Relaxed structures: TiRuAl2

Biaxial strain was applied to TiRuAl2 in the (001) plane. Positive strain is tensile. The atoms and the rest of the lattice relaxed, so that the only stress is the imposed one.

TiRuAl2 (F-43m), -1.2% biaxial strain in the (001) plane, relaxed in r2SCAN (VASP):
{"group": "I-4m2", "cell": {"a": 4.274, "c": 6.24}, "sites": [["Al", "2b", 0, 0, 0.5], ["Al", "2c", 0, 0.5, 0.25], ["Ru", "2d", 0, 0.5, 0.75], ["Ti", "2a", 0, 0, 0]]}

TiRuAl2 (F-43m), -1.2% biaxial strain in the (001) plane, relaxed in PBEsol (Quantum ESPRESSO):
{"group": "I-4m2", "cell": {"a": 4.258, "c": 6.224}, "sites": [["Al", "2b", 0, 0, 0.5], ["Al", "2c", 0, 0.5, 0.25], ["Ru", "2d", 0, 0.5, 0.75], ["Ti", "2a", 0, 0, 0]]}

TiRuAl2 (F-43m), +1.2% biaxial strain in the (001) plane, relaxed in r2SCAN (VASP):
{"group": "I-4m2", "cell": {"a": 4.378, "c": 6.008}, "sites": [["Al", "2b", 0, 0, 0.5], ["Al", "2c", 0, 0.5, 0.25], ["Ru", "2d", 0, 0.5, 0.75], ["Ti", "2a", 0, 0, 0]]}

TiRuAl2 (F-43m), +1.2% biaxial strain in the (001) plane, relaxed in PBEsol (Quantum ESPRESSO):
{"group": "I-4m2", "cell": {"a": 4.361, "c": 5.979}, "sites": [["Al", "2b", 0, 0, 0.5], ["Al", "2c", 0, 0.5, 0.25], ["Ru", "2d", 0, 0.5, 0.75], ["Ti", "2a", 0, 0, 0]]}

TiRuAl2 (F-43m), +2.4% biaxial strain in the (001) plane, relaxed in r2SCAN (VASP):
{"group": "I-4m2", "cell": {"a": 4.43, "c": 5.913}, "sites": [["Al", "2b", 0, 0, 0.5], ["Al", "2c", 0, 0.5, 0.25], ["Ru", "2d", 0, 0.5, 0.75], ["Ti", "2a", 0, 0, 0]]}

TiRuAl2 (F-43m), +2.4% biaxial strain in the (001) plane, relaxed in PBEsol (Quantum ESPRESSO):
{"group": "I-4m2", "cell": {"a": 4.413, "c": 5.881}, "sites": [["Al", "2b", 0, 0, 0.5], ["Al", "2c", 0, 0.5, 0.25], ["Ru", "2d", 0, 0.5, 0.75], ["Ti", "2a", 0, 0, 0]]}

TiRuAl2 (F-43m), +2.4% biaxial strain in the (001) plane, other dimensions held, relaxed in r2SCAN (VASP):
{"group": "I-4m2", "cell": {"a": 4.43, "c": 6.118}, "sites": [["Al", "2b", 0, 0, 0.5], ["Al", "2c", 0, 0.5, 0.25], ["Ru", "2d", 0, 0.5, 0.75], ["Ti", "2a", 0, 0, 0]]}

TiRuAl2 (F-43m), +2.4% biaxial strain in the (001) plane, other dimensions held, relaxed in PBEsol (Quantum ESPRESSO):
{"group": "I-4m2", "cell": {"a": 4.413, "c": 6.095}, "sites": [["Al", "2b", 0, 0, 0.5], ["Al", "2c", 0, 0.5, 0.25], ["Ru", "2d", 0, 0.5, 0.75], ["Ti", "2a", 0, 0, 0]]}
